Relaxed structures: Y2PtPdBi2

Shear strain was applied to Y2PtPdBi2 between [11-20] and [1-100]. The strain is the decrease of the right angle between them, in hundredths of a radian. Indices refer to the conventional cell of the ordered crystal (R3m). On the cubic axes of the simpler crystal in which Pd and Pt aren't told apart, [11-20] is of the type <110> and [1-100] is of the type <211>. Only the atoms relaxed in the strained cells.

Y2PtPdBi2 (R3m), +1.12% shear strain between [11-20] and [1-100], relaxed in PBEsol (GPAW):
6
Lattice="-2.3232 4.0501 0 -4.6919 -0.0263 0 2.3384 -1.3413 7.6493" pbc="T T T"
Y -4.672 2.683 1.909
Pt 0 0 2.881
Bi -2.343 1.341 3.831
Y 0.005 0 5.742
Pd -2.338 1.341 6.683
Bi 0.011 2.709 7.639

Y2PtPdBi2 (R3m), +2.25% shear strain between [11-20] and [1-100], relaxed in PBEsol (GPAW):
6
Lattice="-2.3002 4.0369 0 -4.6919 -0.0528 0 2.3307 -1.328 7.6493" pbc="T T T"
Y -4.652 2.656 1.908
Pt 0 0 2.881
Bi -2.341 1.328 3.832
Y 0.009 0 5.741
Pd -2.33 1.328 6.683
Bi 0.022 2.709 7.639

Y2PtPdBi2 (R3m), +3.38% shear strain between [11-20] and [1-100], relaxed in PBEsol (GPAW):
6
Lattice="-2.2773 4.0236 0 -4.6919 -0.0793 0 2.323 -1.3148 7.6493" pbc="T T T"
Y -4.632 2.63 1.908
Pt 0 0 2.881
Bi -2.338 1.315 3.833
Y 0.014 0 5.741
Pd -2.323 1.315 6.683
Bi 0.033 2.709 7.64
